Relaxed structures from a DFT study of interstitial Mg in GeTe (R3m)

They can include metastable forms and reference structures, such as a clean host or a free molecule. Learned potentials proposed many of the starting structures, and made any amorphous part.

A periodic cell (Ge25MgTe25), relaxed in r2SCAN+rVV10:
51
Lattice="0 0 -10.8076 10.4285 6.0209 -3.6025 0 -12.0418 -3.6025" pbc="T T T"
Ge 8.26 -4.875 -14.634
Ge 10.425 -1.259 -14.562
Te 0.059 -9.682 -13.004
Te 6.275 -6.08 -13.05
Te 4.54 -2.574 -12.982
Te 8.426 -2.402 -13.015
Te 8.364 4.75 -12.964
Te 2.109 -5.936 -12.944
Te 6.184 1.116 -12.917
Ge 4.112 -7.274 -10.991
Ge 10.36 -3.679 -10.954
Ge 8.322 -0.062 -10.955
Ge 4.297 0.017 -11.048
Ge 6.296 -3.693 -10.928
Ge 2.034 -3.605 -10.868
Ge 6.231 3.548 -10.948
Te 2.131 -8.43 -9.412
Te 0.001 -4.841 -9.368
Te 4.207 -4.817 -9.403
Te 6.282 -1.255 -9.374
Te 4.179 2.378 -9.372
Te 10.401 5.997 -9.396
Te 8.468 -4.913 -9.343
Te 8.332 2.353 -9.336
Te 2.081 -1.261 -9.117
Ge 6.389 1.226 -7.481
Ge 2.045 -6.157 -7.443
Ge 6.254 -6.077 -7.356
Ge 4.157 -2.483 -7.355
Ge 8.319 -2.518 -7.385
Ge 0.097 -2.411 -7.448
Ge 10.332 1.086 -7.4
Ge 8.239 4.707 -7.401
Ge 2.057 1.134 -7.349
Te 0.001 -7.254 -5.851
Te 2.173 -10.485 -5.781
Te 4.263 -7.228 -5.811
Te 2.099 -3.716 -5.808
Te 6.326 -3.654 -5.802
Te 8.365 -0.078 -5.826
Te 4.216 -0.024 -5.763
Te 10.079 3.355 -5.767
Te 6.243 3.595 -5.827
Mg 2.103 -1.274 -4.422
Ge 6.325 -1.247 -3.787
Ge 8.312 2.337 -3.834
Ge 4.22 2.41 -3.795
Ge 2.077 -8.433 -3.714
Ge 4.126 -4.919 -3.748
Ge 2.129 -1.199 -1.843
Ge 0.026 -0.139 -0.055

A periodic cell (Ge25MgTe25, charge +1, atomic moments summing to 0.5 μB), relaxed in r2SCAN+rVV10:
51
Lattice="0 0 -10.8076 10.4285 6.0209 -3.6025 0 -12.0418 -3.6025" pbc="T T T"
Ge 6.239 -8.437 -14.47
Ge 8.366 -4.848 -14.503
Te 6.274 -6.053 -12.854
Te 4.236 -2.428 -12.909
Te 8.373 -2.436 -12.868
Te 6.298 1.2 -12.933
Te 8.368 4.817 -12.887
Te 2.229 -5.967 -12.822
Te 0.003 -9.827 -12.731
Ge 4.198 -7.243 -10.895
Ge 2.094 -3.658 -10.853
Ge 6.253 -3.688 -10.902
Ge 4.109 -0.08 -10.865
Ge 8.294 -0.043 -10.895
Ge 10.399 3.596 -10.855
Ge 0.002 -7.287 -10.733
Te 2.122 -8.466 -9.268
Te 0.054 -4.83 -9.289
Te 4.226 -4.836 -9.293
Te 8.36 -4.842 -9.259
Te 2.133 -1.217 -9.288
Te 6.286 -1.244 -9.278
Te 4.225 2.375 -9.316
Te 8.393 2.403 -9.302
Ge 6.302 -6.069 -7.377
Ge 8.07 -2.611 -7.385
Ge 0.015 -9.704 -7.343
Ge 2.149 -6.052 -7.326
Ge 4.154 -2.426 -7.268
Ge 2.068 1.15 -7.253
Ge 8.285 4.772 -7.287
Ge 6.255 1.141 -7.239
Te 0.039 -7.248 -5.916
Te 4.221 -7.272 -5.665
Te 6.263 -3.663 -5.71
Te 2.113 -3.635 -5.673
Te 0.036 -0.025 -5.691
Te 4.234 -0.027 -5.686
Te 6.307 3.598 -5.69
Te 8.303 0.08 -5.636
Ge 2.431 -8.585 -3.886
Ge 0.018 -4.541 -3.774
Ge 2.122 -1.264 -3.682
Ge 6.27 -1.243 -3.677
Ge 4.184 2.368 -3.675
Ge 4.17 -4.877 -3.649
Ge 8.322 2.376 -3.637
Ge 10.398 6 -3.606
Mg 0.049 -7.344 -3.113
Te 0.064 -2.366 -2.121
Te 2.153 1.202 -2.111

A periodic cell (Ge25MgTe25, charge +2), relaxed in HSE06:
51
Lattice="0 0 -10.8076 10.4285 6.0209 -3.6025 0 -12.0418 -3.6025" pbc="T T T"
Te 8.354 -7.203 -16.339
Ge 0.276 -11.865 -14.456
Ge 6.266 -8.411 -14.505
Ge 8.302 -4.827 -14.454
Ge 10.398 -1.195 -14.438
Ge 8.324 2.188 -14.388
Te 2.078 -5.991 -12.973
Te 6.245 -5.997 -12.968
Te 4.165 -2.373 -12.97
Te 6.25 1.205 -12.952
Te 0.015 -9.578 -12.939
Te 4.161 -9.622 -12.921
Te 8.356 -2.371 -12.927
Ge 8.428 -7.165 -11.301
Ge 2.197 -10.756 -10.924
Ge 4.108 -7.186 -10.897
Ge 2.046 -3.603 -10.901
Ge 6.157 -3.599 -10.923
Ge 8.321 -0.088 -10.891
Ge 10.384 3.601 -10.854
Ge 4.158 0 -10.817
Te 8.335 -4.665 -9.479
Te 6.148 -8.474 -9.421
Te 2.095 -8.396 -9.366
Te 6.27 -1.204 -9.368
Te 8.346 2.409 -9.367
Te 0.021 -12.017 -9.349
Te 0.03 -4.799 -9.331
Te 4.183 -4.8 -9.342
Te 2.126 -1.192 -9.338
Mg 8.371 -7.19 -8.294
Ge 0.055 -9.63 -7.302
Ge 4.253 -9.575 -7.346
Ge 8.322 -2.432 -7.299
Ge 10.378 1.134 -7.319
Ge 6.25 1.153 -7.292
Ge 2.05 -6.007 -7.238
Ge 6.043 -5.906 -7.175
Ge 4.155 -2.425 -7.232
Te 0.011 -7.221 -5.767
Te 4.191 0.015 -5.768
Te 2.098 -10.819 -5.713
Te 4.154 -7.211 -5.745
Te 2.108 -3.594 -5.724
Te 6.279 -3.572 -5.728
Te 8.353 0.018 -5.741
Ge 4.071 -4.77 -3.687
Ge 2.106 -1.138 -3.7
Ge 2.064 -8.426 -3.612
Ge 6.236 -1.22 -3.637
Te 0.114 -2.463 -2.273

A periodic cell (Ge25MgTe25, charge +1, net moment 1 μB), relaxed in HSE06:
51
Lattice="0 0 -10.8076 10.4285 6.0209 -3.6025 0 -12.0418 -3.6025" pbc="T T T"
Te 8.294 -7.239 -16.304
Ge 6.272 -8.407 -14.528
Ge 8.332 -4.831 -14.489
Ge 10.411 -1.203 -14.438
Ge 8.308 2.187 -14.387
Te 2.088 -6.001 -12.97
Te 6.255 -6.003 -12.955
Te 4.168 -2.372 -12.968
Te 0.006 -9.611 -12.93
Te 4.137 -9.635 -12.885
Te 10.42 -6.012 -12.933
Te 8.364 -2.377 -12.932
Te 6.231 1.205 -12.934
Ge 8.39 -7.185 -11.273
Ge 2.178 -10.77 -10.939
Ge 4.15 -7.188 -10.923
Ge 2.041 -3.591 -10.899
Ge 6.175 -3.602 -10.916
Ge 8.317 -0.064 -10.889
Ge 10.398 3.63 -10.888
Ge 4.144 0.015 -10.822
Te 8.353 -4.657 -9.46
Te 6.134 -8.482 -9.371
Te 2.112 -8.4 -9.361
Te 6.267 -1.192 -9.366
Te 8.346 2.422 -9.353
Te 0.027 -4.8 -9.335
Te 4.189 -4.801 -9.342
Te 2.092 -1.187 -9.329
Mg 8.384 -7.186 -8.279
Ge 4.226 -9.59 -7.388
Ge 0.079 -9.624 -7.329
Ge 8.33 -2.441 -7.295
Ge 6.268 1.19 -7.319
Ge 10.387 1.15 -7.312
Ge 2.057 -6.013 -7.237
Ge 6.036 -5.918 -7.176
Ge 4.152 -2.406 -7.235
Te 0.012 -7.222 -5.764
Te 4.196 0.029 -5.762
Te 2.093 -10.821 -5.692
Te 4.145 -7.226 -5.729
Te 2.109 -3.584 -5.728
Te 6.273 -3.572 -5.731
Te 8.356 0.026 -5.741
Ge 0.284 -11.861 -3.724
Ge 4.089 -4.785 -3.684
Ge 2.123 -1.12 -3.728
Ge 2.071 -8.443 -3.62
Ge 6.237 -1.21 -3.635
Te 0.13 -2.453 -2.257

A periodic cell (Ge25MgTe25), relaxed in HSE06:
51
Lattice="0 0 -10.8076 10.4285 6.0209 -3.6025 0 -12.0418 -3.6025" pbc="T T T"
Te 10.389 -3.644 -16.471
Te 8.075 -7.175 -16.057
Ge 2.003 -8.531 -14.389
Ge 6.209 -8.431 -14.426
Ge 8.305 -4.768 -14.362
Mg 8.268 0.673 -14.131
Te 4.182 -2.363 -12.976
Te 2.107 -6.016 -12.928
Te 8.362 -2.288 -12.935
Te 4.053 -9.662 -12.802
Te 6.223 -5.958 -12.826
Te 6.043 1.309 -12.682
Ge 0.098 -7.479 -11.027
Ge 4.237 -7.253 -10.857
Ge 6.276 -3.669 -10.869
Ge 10.417 3.637 -10.865
Ge 2.134 -3.642 -10.833
Ge 4.136 -0.017 -10.849
Ge 8.271 0.02 -10.775
Te 8.383 -4.833 -9.351
Te 0.011 -11.967 -9.296
Te 2.107 -8.405 -9.314
Te 4.242 -4.781 -9.313
Te 1.996 -1.215 -9.297
Te 6.26 -1.158 -9.307
Te 8.324 2.452 -9.28
Te 0.173 -4.658 -9.206
Ge 6.236 1.263 -7.376
Ge 0.006 -9.71 -7.289
Ge 2.054 -6.067 -7.284
Ge 8.313 -2.547 -7.289
Ge 4.113 -2.4 -7.316
Ge 2.119 1.183 -7.335
Ge 8.384 4.826 -7.345
Ge 6.179 -6.107 -7.14
Te 8.374 -0.025 -5.999
Te 0.012 -7.21 -5.757
Te 4.229 0.079 -5.765
Te 4.143 -7.207 -5.668
Te 2.127 -3.553 -5.744
Te 6.243 -3.546 -5.693
Te 6.367 3.677 -5.7
Ge 10.288 5.46 -3.978
Ge 2.22 -1.163 -3.918
Ge 0.077 -4.941 -3.81
Ge 4.138 -4.885 -3.671
Ge 6.116 -1.344 -3.726
Ge 8.755 3.349 -3.725
Ge 4.093 2.347 -3.643
Te 0.249 -2.368 -2.451
Te 2.076 1.199 -2.151

A periodic cell (Ge25MgTe25, charge +2), relaxed in DD-RSH-CAM:
51
Lattice="0 0 -10.8076 10.4285 6.0209 -3.6025 0 -12.0418 -3.6025" pbc="T T T"
Te 8.358 -7.2 -16.324
Ge 0.276 -11.866 -14.473
Ge 6.268 -8.409 -14.524
Ge 8.3 -4.826 -14.466
Ge 10.399 -1.193 -14.453
Ge 8.32 2.186 -14.401
Te 2.078 -5.99 -12.96
Te 6.24 -5.997 -12.953
Te 4.164 -2.372 -12.956
Te 0.009 -9.579 -12.921
Te 4.169 -9.618 -12.91
Te 8.358 -2.373 -12.915
Te 6.245 1.205 -12.936
Ge 8.429 -7.164 -11.3
Ge 2.198 -10.755 -10.945
Ge 4.107 -7.185 -10.913
Ge 2.045 -3.602 -10.914
Ge 6.157 -3.6 -10.939
Ge 8.32 -0.085 -10.906
Ge 10.384 3.598 -10.866
Ge 4.154 -0.003 -10.828
Te 8.333 -4.656 -9.464
Te 6.145 -8.475 -9.409
Te 2.094 -8.396 -9.352
Te 6.271 -1.204 -9.356
Te 8.344 2.405 -9.351
Te 0.029 -12.011 -9.339
Te 0.033 -4.797 -9.316
Te 4.181 -4.798 -9.33
Te 2.123 -1.197 -9.32
Mg 8.372 -7.19 -8.29
Ge 4.255 -9.574 -7.364
Ge 0.055 -9.63 -7.318
Ge 2.051 -6.01 -7.252
Ge 8.322 -2.433 -7.312
Ge 10.378 1.134 -7.335
Ge 6.25 1.151 -7.307
Ge 6.04 -5.908 -7.188
Ge 4.157 -2.425 -7.247
Te 0.011 -7.223 -5.753
Te 4.19 0.014 -5.753
Te 2.107 -10.813 -5.699
Te 4.151 -7.215 -5.729
Te 2.107 -3.592 -5.711
Te 6.282 -3.571 -5.713
Te 8.353 0.015 -5.729
Ge 4.074 -4.772 -3.703
Ge 6.235 -1.218 -3.651
Ge 2.106 -1.138 -3.716
Ge 2.059 -8.428 -3.623
Te 0.12 -2.47 -2.258

A periodic cell (Ge25MgTe25, charge +1, net moment 1 μB), relaxed in DD-RSH-CAM:
51
Lattice="0 0 -10.8076 10.4285 6.0209 -3.6025 0 -12.0418 -3.6025" pbc="T T T"
Te 8.302 -7.234 -16.293
Ge 6.271 -8.408 -14.541
Ge 8.329 -4.828 -14.503
Ge 10.412 -1.201 -14.454
Ge 8.305 2.187 -14.402
Te 2.088 -6 -12.958
Te 4.166 -2.372 -12.954
Te 0.002 -9.609 -12.911
Te 4.143 -9.632 -12.875
Te 6.25 -6.002 -12.939
Te 10.427 -6.008 -12.923
Te 8.364 -2.378 -12.918
Te 6.227 1.206 -12.914
Ge 8.395 -7.182 -11.273
Ge 2.18 -10.769 -10.956
Ge 4.147 -7.187 -10.941
Ge 2.041 -3.591 -10.913
Ge 6.175 -3.602 -10.932
Ge 8.317 -0.063 -10.905
Ge 10.399 3.626 -10.902
Ge 4.143 0.012 -10.838
Te 6.133 -8.483 -9.365
Te 8.352 -4.651 -9.444
Te 6.267 -1.192 -9.354
Te 2.11 -8.4 -9.344
Te 0.028 -4.797 -9.319
Te 4.186 -4.8 -9.329
Te 2.092 -1.191 -9.31
Te 8.344 2.417 -9.336
Mg 8.383 -7.186 -8.277
Ge 4.228 -9.589 -7.399
Ge 0.077 -9.624 -7.346
Ge 2.059 -6.015 -7.251
Ge 4.155 -2.407 -7.25
Ge 8.33 -2.44 -7.309
Ge 6.267 1.187 -7.337
Ge 10.387 1.15 -7.328
Ge 6.034 -5.92 -7.193
Te 0.012 -7.224 -5.75
Te 2.099 -10.817 -5.684
Te 4.143 -7.23 -5.709
Te 2.108 -3.583 -5.715
Te 6.276 -3.572 -5.716
Te 4.195 0.028 -5.745
Te 8.355 0.023 -5.728
Ge 0.28 -11.863 -3.731
Ge 4.091 -4.786 -3.7
Ge 2.123 -1.122 -3.745
Ge 2.068 -8.443 -3.635
Ge 6.235 -1.208 -3.649
Te 0.135 -2.458 -2.24

A periodic cell (Ge25MgTe25), relaxed in DD-RSH-CAM:
51
Lattice="0 0 -10.8076 10.4285 6.0209 -3.6025 0 -12.0418 -3.6025" pbc="T T T"
Te 10.387 -3.659 -16.467
Te 8.091 -7.173 -16.053
Ge 6.202 -8.422 -14.427
Ge 8.302 -4.765 -14.376
Mg 8.267 0.668 -14.127
Te 4.185 -2.362 -12.958
Te 2.108 -6.018 -12.913
Te 8.363 -2.286 -12.916
Te 4.061 -9.659 -12.793
Te 6.22 -5.958 -12.807
Te 6.053 1.322 -12.667
Ge 0.095 -7.468 -11.039
Ge 4.234 -7.254 -10.872
Ge 6.275 -3.665 -10.882
Ge 2.13 -3.644 -10.85
Ge 4.136 -0.019 -10.866
Ge 10.42 3.637 -10.875
Ge 8.268 0.018 -10.784
Te 0.013 -11.967 -9.282
Te 2.105 -8.404 -9.295
Te 4.239 -4.781 -9.3
Te 8.384 -4.833 -9.338
Te 1.997 -1.207 -9.281
Te 6.256 -1.161 -9.291
Te 8.324 2.453 -9.264
Te 0.169 -4.663 -9.191
Ge 6.238 1.261 -7.391
Ge 8.382 4.826 -7.356
Ge 0.008 -9.707 -7.304
Ge 2.058 -6.071 -7.297
Ge 8.312 -2.548 -7.309
Ge 4.111 -2.399 -7.332
Ge 2.118 1.185 -7.347
Ge 6.182 -6.112 -7.163
Te 8.374 -0.031 -5.994
Te 0.015 -7.216 -5.745
Te 4.146 -7.21 -5.653
Te 2.129 -3.557 -5.728
Te 6.244 -3.554 -5.685
Te 4.23 0.08 -5.749
Te 6.363 3.67 -5.686
Ge 10.284 5.484 -3.983
Ge 2.223 -1.163 -3.928
Ge 0.076 -4.942 -3.825
Ge 4.137 -4.882 -3.686
Ge 6.12 -1.339 -3.739
Ge 4.088 2.348 -3.66
Ge 8.745 3.345 -3.747
Ge 2.004 -8.532 -3.601
Te 0.248 -2.376 -2.437
Te 2.074 1.198 -2.133
